Relaxed structures: MgS

Biaxial strain was applied to MgS in the (0001) plane. Positive strain is tensile. The atoms and the rest of the lattice relaxed, so that the only stress is the imposed one.

MgS (P63mc), relaxed in PBE+D3(BJ) (VASP):
{"group": "P6_3mc", "cell": {"a": 3.981, "c": 25.892}, "sites": [["Mg", "2a", 0, 0, 0.4998], ["Mg", "2b", "1/3", "2/3", 0.1249], ["Mg", "2b", "1/3", "2/3", 0.3746], ["Mg", "2b", "1/3", "2/3", 0.7502], ["S", "2a", 0, 0, 0.0939], ["S", "2b", "1/3", "2/3", 0.2191], ["S", "2b", "1/3", "2/3", 0.4687], ["S", "2b", "1/3", "2/3", 0.8441]]}

MgS (P63mc), -2% biaxial strain in the (0001) plane, relaxed in PBEsol (our DFT code):
{"group": "P6_3mc", "cell": {"a": 3.923, "c": 26.469}, "sites": [["Mg", "2a", 0, 0, 0.0007], ["Mg", "2b", "1/3", "2/3", 0.1258], ["Mg", "2b", "1/3", "2/3", 0.3756], ["Mg", "2b", "1/3", "2/3", 0.751], ["S", "2a", 0, 0, 0.093], ["S", "2b", "1/3", "2/3", 0.2181], ["S", "2b", "1/3", "2/3", 0.4679], ["S", "2b", "1/3", "2/3", 0.8431]]}

MgS (P63mc), -2% biaxial strain in the (0001) plane, relaxed in PBE+D3(BJ) (VASP):
{"group": "P6_3mc", "cell": {"a": 3.901, "c": 26.34}, "sites": [["Mg", "2a", 0, 0, 0.0008], ["Mg", "2b", "1/3", "2/3", 0.1259], ["Mg", "2b", "1/3", "2/3", 0.3757], ["Mg", "2b", "1/3", "2/3", 0.751], ["S", "2a", 0, 0, 0.0929], ["S", "2b", "1/3", "2/3", 0.218], ["S", "2b", "1/3", "2/3", 0.4678], ["S", "2b", "1/3", "2/3", 0.843]]}

MgS (P63mc), -2% biaxial strain in the (0001) plane, relaxed in LDA (SIESTA):
{"group": "P6_3mc", "cell": {"a": 3.914, "c": 26.426}, "sites": [["Mg", "2a", 0, 0, 0.0007], ["Mg", "2b", "1/3", "2/3", 0.1259], ["Mg", "2b", "1/3", "2/3", 0.3756], ["Mg", "2b", "1/3", "2/3", 0.7511], ["S", "2a", 0, 0, 0.0929], ["S", "2b", "1/3", "2/3", 0.2181], ["S", "2b", "1/3", "2/3", 0.4678], ["S", "2b", "1/3", "2/3", 0.8431]]}

MgS (P63mc), -1% biaxial strain in the (0001) plane, relaxed in PBEsol (our DFT code):
{"group": "P6_3mc", "cell": {"a": 3.963, "c": 26.248}, "sites": [["Mg", "2a", 0, 0, 0.0002], ["Mg", "2b", "1/3", "2/3", 0.1254], ["Mg", "2b", "1/3", "2/3", 0.3751], ["Mg", "2b", "1/3", "2/3", 0.7506], ["S", "2a", 0, 0, 0.0935], ["S", "2b", "1/3", "2/3", 0.2186], ["S", "2b", "1/3", "2/3", 0.4683], ["S", "2b", "1/3", "2/3", 0.8436]]}

MgS (P63mc), -1% biaxial strain in the (0001) plane, relaxed in PBE+D3(BJ) (VASP):
{"group": "P6_3mc", "cell": {"a": 3.941, "c": 26.118}, "sites": [["Mg", "2a", 0, 0, 0.0003], ["Mg", "2b", "1/3", "2/3", 0.1254], ["Mg", "2b", "1/3", "2/3", 0.3751], ["Mg", "2b", "1/3", "2/3", 0.7506], ["S", "2a", 0, 0, 0.0934], ["S", "2b", "1/3", "2/3", 0.2185], ["S", "2b", "1/3", "2/3", 0.4683], ["S", "2b", "1/3", "2/3", 0.8435]]}

MgS (P63mc), -1% biaxial strain in the (0001) plane, relaxed in LDA (SIESTA):
{"group": "P6_3mc", "cell": {"a": 3.954, "c": 26.191}, "sites": [["Mg", "2a", 0, 0, 0.0002], ["Mg", "2b", "1/3", "2/3", 0.1254], ["Mg", "2b", "1/3", "2/3", 0.375], ["Mg", "2b", "1/3", "2/3", 0.7507], ["S", "2a", 0, 0, 0.0934], ["S", "2b", "1/3", "2/3", 0.2186], ["S", "2b", "1/3", "2/3", 0.4682], ["S", "2b", "1/3", "2/3", 0.8436]]}

MgS (P63mc), +1% biaxial strain in the (0001) plane, relaxed in PBEsol (our DFT code):
{"group": "P6_3mc", "cell": {"a": 4.043, "c": 25.792}, "sites": [["Mg", "2a", 0, 0, 0.4993], ["Mg", "2b", "1/3", "2/3", 0.1245], ["Mg", "2b", "1/3", "2/3", 0.374], ["Mg", "2b", "1/3", "2/3", 0.7498], ["S", "2a", 0, 0, 0.0944], ["S", "2b", "1/3", "2/3", 0.2196], ["S", "2b", "1/3", "2/3", 0.4691], ["S", "2b", "1/3", "2/3", 0.8446]]}

MgS (P63mc), +1% biaxial strain in the (0001) plane, relaxed in PBE+D3(BJ) (VASP):
{"group": "P6_3mc", "cell": {"a": 4.021, "c": 25.663}, "sites": [["Mg", "2a", 0, 0, 0.4993], ["Mg", "2b", "1/3", "2/3", 0.1245], ["Mg", "2b", "1/3", "2/3", 0.374], ["Mg", "2b", "1/3", "2/3", 0.7497], ["S", "2a", 0, 0, 0.0944], ["S", "2b", "1/3", "2/3", 0.2196], ["S", "2b", "1/3", "2/3", 0.4692], ["S", "2b", "1/3", "2/3", 0.8446]]}

MgS (P63mc), +1% biaxial strain in the (0001) plane, relaxed in LDA (SIESTA):
{"group": "P6_3mc", "cell": {"a": 4.034, "c": 25.697}, "sites": [["Mg", "2a", 0, 0, 0.4992], ["Mg", "2b", "1/3", "2/3", 0.1245], ["Mg", "2b", "1/3", "2/3", 0.3738], ["Mg", "2b", "1/3", "2/3", 0.7498], ["S", "2a", 0, 0, 0.0944], ["S", "2b", "1/3", "2/3", 0.2197], ["S", "2b", "1/3", "2/3", 0.4691], ["S", "2b", "1/3", "2/3", 0.8447]]}

MgS (P63mc), +2% biaxial strain in the (0001) plane, relaxed in PBEsol (our DFT code):
{"group": "P6_3mc", "cell": {"a": 4.083, "c": 25.561}, "sites": [["Mg", "2a", 0, 0, 0.4988], ["Mg", "2b", "1/3", "2/3", 0.1241], ["Mg", "2b", "1/3", "2/3", 0.3734], ["Mg", "2b", "1/3", "2/3", 0.7494], ["S", "2a", 0, 0, 0.0949], ["S", "2b", "1/3", "2/3", 0.2202], ["S", "2b", "1/3", "2/3", 0.4695], ["S", "2b", "1/3", "2/3", 0.8451]]}

MgS (P63mc), +2% biaxial strain in the (0001) plane, relaxed in PBE+D3(BJ) (VASP):
{"group": "P6_3mc", "cell": {"a": 4.061, "c": 25.431}, "sites": [["Mg", "2a", 0, 0, 0.4987], ["Mg", "2b", "1/3", "2/3", 0.124], ["Mg", "2b", "1/3", "2/3", 0.3734], ["Mg", "2b", "1/3", "2/3", 0.7493], ["S", "2a", 0, 0, 0.0949], ["S", "2b", "1/3", "2/3", 0.2201], ["S", "2b", "1/3", "2/3", 0.4696], ["S", "2b", "1/3", "2/3", 0.8451]]}

MgS (P63mc), +2% biaxial strain in the (0001) plane, relaxed in r2SCAN (our DFT code):
{"group": "P6_3mc", "cell": {"a": 4.089, "c": 25.67}, "sites": [["Mg", "2a", 0, 0, 0.4989], ["Mg", "2b", "1/3", "2/3", 0.1241], ["Mg", "2b", "1/3", "2/3", 0.3736], ["Mg", "2b", "1/3", "2/3", 0.7494], ["S", "2a", 0, 0, 0.0947], ["S", "2b", "1/3", "2/3", 0.22], ["S", "2b", "1/3", "2/3", 0.4695], ["S", "2b", "1/3", "2/3", 0.8449]]}

MgS (P63mc), +2% biaxial strain in the (0001) plane, relaxed in LDA (SIESTA):
{"group": "P6_3mc", "cell": {"a": 4.073, "c": 25.442}, "sites": [["Mg", "2a", 0, 0, 0.4986], ["Mg", "2b", "1/3", "2/3", 0.124], ["Mg", "2b", "1/3", "2/3", 0.3732], ["Mg", "2b", "1/3", "2/3", 0.7494], ["S", "2a", 0, 0, 0.0949], ["S", "2b", "1/3", "2/3", 0.2203], ["S", "2b", "1/3", "2/3", 0.4696], ["S", "2b", "1/3", "2/3", 0.8452]]}

MgS (P63mc), +2% biaxial strain in the (0001) plane, other dimensions held, relaxed in PBEsol (our DFT code):
{"group": "P6_3mc", "cell": {"a": 4.083, "c": 26.021}, "sites": [["Mg", "2a", 0, 0, 0.4993], ["Mg", "2b", "1/3", "2/3", 0.1245], ["Mg", "2b", "1/3", "2/3", 0.374], ["Mg", "2b", "1/3", "2/3", 0.7498], ["S", "2a", 0, 0, 0.0944], ["S", "2b", "1/3", "2/3", 0.2196], ["S", "2b", "1/3", "2/3", 0.4691], ["S", "2b", "1/3", "2/3", 0.8445]]}

MgS (P63mc), +2% biaxial strain in the (0001) plane, other dimensions held, relaxed in PBE+D3(BJ) (VASP):
{"group": "P6_3mc", "cell": {"a": 4.061, "c": 25.892}, "sites": [["Mg", "2a", 0, 0, 0.4993], ["Mg", "2b", "1/3", "2/3", 0.1245], ["Mg", "2b", "1/3", "2/3", 0.374], ["Mg", "2b", "1/3", "2/3", 0.7498], ["S", "2a", 0, 0, 0.0944], ["S", "2b", "1/3", "2/3", 0.2196], ["S", "2b", "1/3", "2/3", 0.4692], ["S", "2b", "1/3", "2/3", 0.8446]]}

MgS (P63mc), +2% biaxial strain in the (0001) plane, other dimensions held, relaxed in LDA (SIESTA):
{"group": "P6_3mc", "cell": {"a": 4.073, "c": 25.948}, "sites": [["Mg", "2a", 0, 0, 0.4992], ["Mg", "2b", "1/3", "2/3", 0.1245], ["Mg", "2b", "1/3", "2/3", 0.3739], ["Mg", "2b", "1/3", "2/3", 0.7499], ["S", "2a", 0, 0, 0.0944], ["S", "2b", "1/3", "2/3", 0.2197], ["S", "2b", "1/3", "2/3", 0.4691], ["S", "2b", "1/3", "2/3", 0.8446]]}
